MgAsTe (Pmn21)

MgAsTe was built from CoAsTe (Pmn21) by replacing Co by Mg.

Our DFT code relaxed the cell in r2SCAN, with our DFT code's soft PAW datasets, plane waves to 500 eV, Gaussian smearing of 0.1 eV. A copy was also relaxed with PBEsol (our DFT code).

Computing times, on virtual CPUs of a shared AMD EPYC server
Method | k-points | One run
r2SCAN (our DFT code) | 10×8×6 | 2 min on 1 CPU
PBEsol (our DFT code) | 10×8×6 | 53 s on 1 CPU
r2SCAN+rVV10 (VASP) | 10×8×6 | not given
HSE06 (our DFT code) | 8×7×5 | 70 s on 6 CPUs
HISS (our DFT code) | 8×7×5 | 67 s on 6 CPUs
One run is the wall time to compute the 6-atom cell from scratch, at fixed geometry with those k-points, plus any analysis of its bands, orbitals and charges, which differs between methods.

The cell's proportions changed by 27% as it relaxed. A machine-learned potential finds that this structure, once disturbed, distorts and gains at least 50 meV per atom. The plasma energy is the unscreened one, from the bands' slopes on the Fermi surface, which was sampled on a fine grid of its own, and not on the k-mesh. It is not the plasmon's energy, which is shifted by transitions between bands. Among metals that have been measured, Drude fits to optical data mostly come within 10% of such values for simple and noble metals. They are up to about 40% lower for transition metals and their compounds, and lower still for strongly correlated ones. The mean over directions is a root mean square. The product ρλ of resistivity and mean free path follows from the Fermi surface alone, which was sampled on a fine grid of its own, and not on the k-mesh. It assumes one mean free path λ for all electrons, and gives neither ρ nor λ by itself. The smaller it is, the less resistivity a thin film's or wire's surfaces add. As a guide to real films it is rough: among metals that have been measured, fits to resistivity against thickness match it for some, and are larger for most, at times tenfold. The mean over directions is a harmonic one.

The crystal is orthorhombic, Pmn21 (No. 31), with a = 3.732 Å, b = 5.888 Å, c = 7.041 Å. Its sites are Mg 2a (0, 0.219, 0.004); As 2a (0, 0.084, 0.370); Te 2a (0, 0.402, 0.610).

Property | Method and value
Formation energy (eV/atom) | r2SCAN gives −0.393, PBEsol gives −0.294
Volume per atom (Å³) | r2SCAN gives 25.79, PBEsol gives 24.48
Drude plasma energy (mean over directions), in eV | r2SCAN gives 3.46, PBEsol gives 4.45
Resistivity times mean free path, ρλ (mean over directions), in 10⁻¹⁶ Ω m² | r2SCAN gives 23.6, PBEsol gives 21.8

It has no band gap in r2SCAN, and the states at the Fermi level are mainly As p and Te p. It has none in HSE06 or HISS either. Local-orbital PBEsol in the program CP2K has no result, as it failed a test of convergence. The machine-learned potential SevenNet-0 has no result, as it relaxes the crystal to another structure.

At 0 K, PBEsol finds no imaginary vibration at the zone centre.